Relaxed structures: CaMgIn2

In CaMgIn2, every Ca atom was replaced by Sr or Ba. Each began in the structure of CaMgIn2, and the atoms and the lattice relaxed within its symmetry.

CaMgIn2 (Fm-3m), relaxed in PBEsol (our DFT code):
{"group": "Fm-3m", "cell": {"a": 7.325}, "sites": [["Ca", "4a", 0, 0, 0], ["In", "8c", 0.25, 0.25, 0.25], ["Mg", "4b", 0, 0, 0.5]]}

CaMgIn2 (Fm-3m), relaxed in LDA (VASP):
{"group": "Fm-3m", "cell": {"a": 7.213}, "sites": [["Ca", "4a", 0, 0, 0], ["In", "8c", 0.25, 0.25, 0.25], ["Mg", "4b", 0, 0, 0.5]]}

CaMgIn2 (Fm-3m), relaxed in SOGGA11 (VASP):
{"group": "Fm-3m", "cell": {"a": 7.619}, "sites": [["Ca", "4a", 0, 0, 0], ["In", "8c", 0.25, 0.25, 0.25], ["Mg", "4b", 0, 0, 0.5]]}

CaMgIn2 (Fm-3m), relaxed in r2SCAN+D3(BJ) (GPAW):
{"group": "Fm-3m", "cell": {"a": 7.332}, "sites": [["Ca", "4a", 0, 0, 0], ["In", "8c", 0.25, 0.25, 0.25], ["Mg", "4b", 0, 0, 0.5]]}

CaMgIn2 (Fm-3m), relaxed in r2SCANh (our DFT code):
{"group": "Fm-3m", "cell": {"a": 7.389}, "sites": [["Ca", "4a", 0, 0, 0], ["In", "8c", 0.25, 0.25, 0.25], ["Mg", "4b", 0, 0, 0.5]]}

CaMgIn2 (Fm-3m), relaxed in HSE06 (VASP):
{"group": "Fm-3m", "cell": {"a": 7.422}, "sites": [["Ca", "4a", 0, 0, 0], ["In", "8c", 0.25, 0.25, 0.25], ["Mg", "4b", 0, 0, 0.5]]}

SrMgIn2 (Fm-3m), relaxed in PBEsol (our DFT code):
{"group": "Fm-3m", "cell": {"a": 7.53}, "sites": [["In", "8c", 0.25, 0.25, 0.25], ["Mg", "4b", 0, 0, 0.5], ["Sr", "4a", 0, 0, 0]]}

SrMgIn2 (Fm-3m), relaxed in LDA (VASP):
{"group": "Fm-3m", "cell": {"a": 7.421}, "sites": [["In", "8c", 0.25, 0.25, 0.25], ["Mg", "4b", 0, 0, 0.5], ["Sr", "4a", 0, 0, 0]]}

SrMgIn2 (Fm-3m), relaxed in SOGGA11 (VASP):
{"group": "Fm-3m", "cell": {"a": 7.847}, "sites": [["In", "8c", 0.25, 0.25, 0.25], ["Mg", "4b", 0, 0, 0.5], ["Sr", "4a", 0, 0, 0]]}

SrMgIn2 (Fm-3m), relaxed in r2SCAN+D3(BJ) (GPAW):
{"group": "Fm-3m", "cell": {"a": 7.554}, "sites": [["In", "8c", 0.25, 0.25, 0.25], ["Mg", "4b", 0, 0, 0.5], ["Sr", "4a", 0, 0, 0]]}

SrMgIn2 (Fm-3m), relaxed in r2SCANh (our DFT code):
{"group": "Fm-3m", "cell": {"a": 7.603}, "sites": [["In", "8c", 0.25, 0.25, 0.25], ["Mg", "4b", 0, 0, 0.5], ["Sr", "4a", 0, 0, 0]]}

SrMgIn2 (Fm-3m), relaxed in HSE06 (VASP):
{"group": "Fm-3m", "cell": {"a": 7.625}, "sites": [["In", "8c", 0.25, 0.25, 0.25], ["Mg", "4b", 0, 0, 0.5], ["Sr", "4a", 0, 0, 0]]}

BaMgIn2 (Fm-3m), relaxed in PBEsol (our DFT code):
{"group": "Fm-3m", "cell": {"a": 7.711}, "sites": [["Ba", "4a", 0, 0, 0], ["In", "8c", 0.25, 0.25, 0.25], ["Mg", "4b", 0, 0, 0.5]]}

BaMgIn2 (Fm-3m), relaxed in LDA (VASP):
{"group": "Fm-3m", "cell": {"a": 7.613}, "sites": [["Ba", "4a", 0, 0, 0], ["In", "8c", 0.25, 0.25, 0.25], ["Mg", "4b", 0, 0, 0.5]]}

BaMgIn2 (Fm-3m), relaxed in SOGGA11 (VASP):
{"group": "Fm-3m", "cell": {"a": 7.96}, "sites": [["Ba", "4a", 0, 0, 0], ["In", "8c", 0.25, 0.25, 0.25], ["Mg", "4b", 0, 0, 0.5]]}

BaMgIn2 (Fm-3m), relaxed in r2SCAN+D3(BJ) (GPAW):
{"group": "Fm-3m", "cell": {"a": 7.774}, "sites": [["Ba", "4a", 0, 0, 0], ["In", "8c", 0.25, 0.25, 0.25], ["Mg", "4b", 0, 0, 0.5]]}

BaMgIn2 (Fm-3m), relaxed in r2SCANh (our DFT code):
{"group": "Fm-3m", "cell": {"a": 7.836}, "sites": [["Ba", "4a", 0, 0, 0], ["In", "8c", 0.25, 0.25, 0.25], ["Mg", "4b", 0, 0, 0.5]]}

BaMgIn2 (Fm-3m), relaxed in HSE06 (VASP):
{"group": "Fm-3m", "cell": {"a": 7.839}, "sites": [["Ba", "4a", 0, 0, 0], ["In", "8c", 0.25, 0.25, 0.25], ["Mg", "4b", 0, 0, 0.5]]}

BaMgIn2 (Fm-3m), held on the lattice of CaMgIn2, relaxed in r2SCAN (our DFT code):
{"group": "Fm-3m", "cell": {"a": 7.391}, "sites": [["Ba", "4a", 0, 0, 0], ["In", "8c", 0.25, 0.25, 0.25], ["Mg", "4b", 0, 0, 0.5]]}

BaMgIn2 (Fm-3m), held on the lattice of CaMgIn2, relaxed in PBEsol (our DFT code):
{"group": "Fm-3m", "cell": {"a": 7.325}, "sites": [["Ba", "4a", 0, 0, 0], ["In", "8c", 0.25, 0.25, 0.25], ["Mg", "4b", 0, 0, 0.5]]}

BaMgIn2 (Fm-3m), held on the lattice of CaMgIn2, relaxed in LDA (VASP):
{"group": "Fm-3m", "cell": {"a": 7.213}, "sites": [["Ba", "4a", 0, 0, 0], ["In", "8c", 0.25, 0.25, 0.25], ["Mg", "4b", 0, 0, 0.5]]}

BaMgIn2 (Fm-3m), held on the lattice of CaMgIn2, relaxed in SOGGA11 (VASP):
{"group": "Fm-3m", "cell": {"a": 7.619}, "sites": [["Ba", "4a", 0, 0, 0], ["In", "8c", 0.25, 0.25, 0.25], ["Mg", "4b", 0, 0, 0.5]]}

BaMgIn2 (Fm-3m), held on the lattice of CaMgIn2, relaxed in r2SCAN+D3(BJ) (GPAW):
{"group": "Fm-3m", "cell": {"a": 7.332}, "sites": [["Ba", "4a", 0, 0, 0], ["In", "8c", 0.25, 0.25, 0.25], ["Mg", "4b", 0, 0, 0.5]]}

BaMgIn2 (Fm-3m), held on the lattice of CaMgIn2, relaxed in r2SCANh (our DFT code):
{"group": "Fm-3m", "cell": {"a": 7.389}, "sites": [["Ba", "4a", 0, 0, 0], ["In", "8c", 0.25, 0.25, 0.25], ["Mg", "4b", 0, 0, 0.5]]}

BaMgIn2 (Fm-3m), held on the lattice of CaMgIn2, relaxed in HSE06 (VASP):
{"group": "Fm-3m", "cell": {"a": 7.422}, "sites": [["Ba", "4a", 0, 0, 0], ["In", "8c", 0.25, 0.25, 0.25], ["Mg", "4b", 0, 0, 0.5]]}
